Relaxed structures: Y2Ni8SiGe

Biaxial strain was applied to Y2Ni8SiGe in the (001) plane. Positive strain is tensile. Indices refer to the conventional cell of the ordered crystal (Immm). The atoms and the rest of the lattice relaxed, so that the only stress is the imposed one.

Y2Ni8SiGe (Immm), -1% biaxial strain in the (001) plane, relaxed in r2SCAN (VASP):
{"group": "Immm", "cell": {"a": 4.968, "b": 7.81, "c": 8.265}, "sites": [["Ge", "2c", 0, 0, 0.5], ["Ni", "8l", 0, 0.2515, 0.3387], ["Ni", "8m", 0.2497, 0, 0.2445], ["Si", "2b", 0, 0.5, 0.5], ["Y", "4g", 0, 0.2481, 0]]}

Y2Ni8SiGe (Immm), -1% biaxial strain in the (001) plane, relaxed in PBEsol (VASP):
{"group": "Immm", "cell": {"a": 4.934, "b": 7.786, "c": 8.229}, "sites": [["Ge", "2b", 0, 0.5, 0.5], ["Ni", "8l", 0, 0.2486, 0.3378], ["Ni", "8m", 0.2496, 0.5, 0.2446], ["Si", "2c", 0, 0, 0.5], ["Y", "4g", 0, 0.2518, 0]]}

Y2Ni8SiGe (Immm), +1% biaxial strain in the (001) plane, relaxed in r2SCAN (VASP):
{"group": "Immm", "cell": {"a": 5.069, "b": 7.968, "c": 8.137}, "sites": [["Ge", "2c", 0, 0, 0.5], ["Ni", "8l", 0, 0.2518, 0.3389], ["Ni", "8m", 0.2499, 0.5, 0.2553], ["Si", "2b", 0, 0.5, 0.5], ["Y", "4g", 0, 0.2479, 0]]}

Y2Ni8SiGe (Immm), +1% biaxial strain in the (001) plane, relaxed in PBEsol (VASP):
{"group": "Immm", "cell": {"a": 5.034, "b": 7.943, "c": 8.101}, "sites": [["Ge", "2b", 0, 0.5, 0.5], ["Ni", "8l", 0, 0.2483, 0.3381], ["Ni", "8m", 0.2499, 0.5, 0.2447], ["Si", "2c", 0, 0, 0.5], ["Y", "4g", 0, 0.2519, 0]]}

Y2Ni8SiGe (Immm), +2% biaxial strain in the (001) plane, relaxed in r2SCAN (VASP):
{"group": "Immm", "cell": {"a": 5.119, "b": 8.047, "c": 8.076}, "sites": [["Ge", "2c", 0, 0, 0.5], ["Ni", "8l", 0, 0.252, 0.3391], ["Ni", "8m", 0.2497, 0.5, 0.2553], ["Si", "2b", 0, 0.5, 0.5], ["Y", "4g", 0, 0.2478, 0]]}

Y2Ni8SiGe (Immm), +2% biaxial strain in the (001) plane, relaxed in PBEsol (VASP):
{"group": "Immm", "cell": {"a": 5.083, "b": 8.022, "c": 8.041}, "sites": [["Ge", "2b", 0, 0.5, 0.5], ["Ni", "8l", 0, 0.2482, 0.3382], ["Ni", "8m", 0.25, 0, 0.2553], ["Si", "2c", 0, 0, 0.5], ["Y", "4g", 0, 0.252, 0]]}

Y2Ni8SiGe (Immm), +2% biaxial strain in the (001) plane, other dimensions held, relaxed in r2SCAN (VASP):
{"group": "Immm", "cell": {"a": 5.119, "b": 8.047, "c": 8.2}, "sites": [["Ge", "2c", 0, 0, 0.5], ["Ni", "8l", 0, 0.2519, 0.3396], ["Ni", "8m", 0.2498, 0.5, 0.2555], ["Si", "2b", 0, 0.5, 0.5], ["Y", "4g", 0, 0.2474, 0]]}

Y2Ni8SiGe (Immm), +2% biaxial strain in the (001) plane, other dimensions held, relaxed in PBEsol (VASP):
{"group": "Immm", "cell": {"a": 5.083, "b": 8.022, "c": 8.164}, "sites": [["Ge", "2b", 0, 0.5, 0.5], ["Ni", "8l", 0, 0.2482, 0.3387], ["Ni", "8m", 0.25, 0.5, 0.2445], ["Si", "2c", 0, 0, 0.5], ["Y", "4g", 0, 0.2524, 0]]}
